Relaxed structures: Sc2SbTe

In Sc2SbTe, one Sc atom in 14 was replaced by Zr or Mo. All runs used one cell of 28 atoms, in which the atoms and the lattice relaxed.

Sc2SbTe (R-3m), relaxed in HSE06:
{"group": "R-3m", "cell": {"a": 4.138, "c": 20.407}, "sites": [["Sb", "3a", 0, 0, 0], ["Sc", "6c", 0, 0, 0.2546], ["Te", "3b", 0, 0, 0.5]]}

Sc2SbTe (R-3m), relaxed in HISS:
{"group": "R-3m", "cell": {"a": 4.137, "c": 20.396}, "sites": [["Sb", "3a", 0, 0, 0], ["Sc", "6c", 0, 0, 0.2549], ["Te", "3b", 0, 0, 0.5]]}

Zr substituting for Sc in Sc2SbTe (R-3m), 1 in 14, relaxed in r2SCAN:
{"group": "R3", "cell": {"a": 10.991, "c": 20.506}, "sites": [["Sb", "3a", 0, 0, 0.5722], ["Sb", "9b", 0.0486, 0.807, 0.2373], ["Sb", "9b", 0.1431, 0.4288, 0.5716], ["Sc", "3a", 0, 0, 0.8261], ["Sc", "9b", 0.0472, 0.8095, 0.4925], ["Sc", "9b", 0.0495, 0.8089, 0.984], ["Sc", "9b", 0.1413, 0.4261, 0.3172], ["Sc", "9b", 0.1454, 0.4309, 0.8272], ["Te", "3a", 0, 0, 0.0711], ["Te", "9b", 0.048, 0.8099, 0.7382], ["Te", "9b", 0.1435, 0.4297, 0.0715], ["Zr", "3a", 0, 0, 0.3122]]}

Zr substituting for Sc in Sc2SbTe (R-3m), 1 in 14, relaxed in PBEsol:
{"group": "R3", "cell": {"a": 10.841, "c": 20.209}, "sites": [["Sb", "3a", 0, 0, 0.4278], ["Sb", "9b", 0.0479, 0.238, 0.0951], ["Sb", "9b", 0.1404, 0.7151, 0.4295], ["Sc", "3a", 0, 0, 0.1748], ["Sc", "9b", 0.0477, 0.2365, 0.8405], ["Sc", "9b", 0.0484, 0.2404, 0.3486], ["Sc", "9b", 0.1424, 0.716, 0.6819], ["Sc", "9b", 0.1435, 0.7143, 0.1752], ["Te", "3a", 0, 0, 0.9288], ["Te", "9b", 0.0475, 0.2377, 0.595], ["Te", "9b", 0.1431, 0.7146, 0.9285], ["Zr", "3a", 0, 0, 0.6856]]}

Zr substituting for Sc in Sc2SbTe (R-3m), 1 in 14, relaxed in HSE06:
{"group": "R3", "cell": {"a": 10.948, "c": 20.409}, "sites": [["Sb", "3a", 0, 0, 0.7132], ["Sb", "9b", 0.0478, 0.2379, 0.3808], ["Sb", "9b", 0.1392, 0.7156, 0.7153], ["Sc", "3a", 0, 0, 0.4594], ["Sc", "9b", 0.0475, 0.2336, 0.1243], ["Sc", "9b", 0.0494, 0.2421, 0.6353], ["Sc", "9b", 0.1419, 0.7176, 0.9683], ["Sc", "9b", 0.1428, 0.7137, 0.46], ["Te", "3a", 0, 0, 0.2151], ["Te", "9b", 0.0467, 0.2361, 0.8808], ["Te", "9b", 0.1438, 0.7153, 0.2142], ["Zr", "3a", 0, 0, 0.9751]]}

Mo substituting for Sc in Sc2SbTe (R-3m), 1 in 14, relaxed in r2SCAN:
{"group": "R3", "cell": {"a": 11.016, "c": 20.23}, "sites": [["Mo", "3a", 0, 0, 0.9914], ["Sb", "3a", 0, 0, 0.7128], ["Sb", "9b", 0.0465, 0.2388, 0.381], ["Sb", "9b", 0.1382, 0.7165, 0.7127], ["Sc", "3a", 0, 0, 0.4597], ["Sc", "9b", 0.0453, 0.2382, 0.633], ["Sc", "9b", 0.0464, 0.2275, 0.1219], ["Sc", "9b", 0.1415, 0.713, 0.4602], ["Sc", "9b", 0.1431, 0.7142, 0.967], ["Te", "3a", 0, 0, 0.2144], ["Te", "9b", 0.0439, 0.2234, 0.8854], ["Te", "9b", 0.1435, 0.717, 0.2126]]}

Mo substituting for Sc in Sc2SbTe (R-3m), 1 in 14, relaxed in PBEsol:
{"group": "R3", "cell": {"a": 10.848, "c": 19.964}, "sites": [["Mo", "3a", 0, 0, 0.9857], ["Sb", "3a", 0, 0, 0.712], ["Sb", "9b", 0.046, 0.2381, 0.3806], ["Sb", "9b", 0.1409, 0.7145, 0.7136], ["Sc", "3a", 0, 0, 0.4606], ["Sc", "9b", 0.0462, 0.232, 0.1257], ["Sc", "9b", 0.0475, 0.2408, 0.6326], ["Sc", "9b", 0.1393, 0.7122, 0.4588], ["Sc", "9b", 0.1426, 0.715, 0.9662], ["Te", "3a", 0, 0, 0.2146], ["Te", "9b", 0.0429, 0.2185, 0.8851], ["Te", "9b", 0.1436, 0.7161, 0.2132]]}

Mo substituting for Sc in Sc2SbTe (R-3m), 1 in 14, relaxed in HSE06:
{"group": "R3", "cell": {"a": 11.005, "c": 20.088}, "sites": [["Mo", "3a", 0, 0, 0.7127], ["Sb", "3a", 0, 0, 0.4271], ["Sb", "9b", 0.0458, 0.2393, 0.0958], ["Sb", "9b", 0.1332, 0.719, 0.4259], ["Sc", "3a", 0, 0, 0.1738], ["Sc", "9b", 0.0426, 0.2356, 0.3463], ["Sc", "9b", 0.0457, 0.2204, 0.8325], ["Sc", "9b", 0.1438, 0.713, 0.6812], ["Sc", "9b", 0.1455, 0.7157, 0.1763], ["Te", "3a", 0, 0, 0.9289], ["Te", "9b", 0.0445, 0.2221, 0.602], ["Te", "9b", 0.1434, 0.7185, 0.9258]]}

Mo substituting for Sc in Sc2SbTe (R-3m), 1 in 14, relaxed in HISS (doubtful: this method may have relaxed the cell to another structure than the given one):
{"group": "R3", "cell": {"a": 11.014, "c": 20.354}, "sites": [["Mo", "3a", 0, 0, 0.0169], ["Sb", "3a", 0, 0, 0.7124], ["Sb", "9b", 0.0446, 0.239, 0.3815], ["Sb", "9b", 0.1257, 0.7199, 0.7114], ["Sc", "3a", 0, 0, 0.4586], ["Sc", "9b", 0.0408, 0.2346, 0.6315], ["Sc", "9b", 0.0421, 0.2131, 0.1171], ["Sc", "9b", 0.1448, 0.7119, 0.9669], ["Sc", "9b", 0.1521, 0.7208, 0.4634], ["Te", "3a", 0, 0, 0.2166], ["Te", "9b", 0.0507, 0.2396, 0.8822], ["Te", "9b", 0.1427, 0.7165, 0.2111]]}
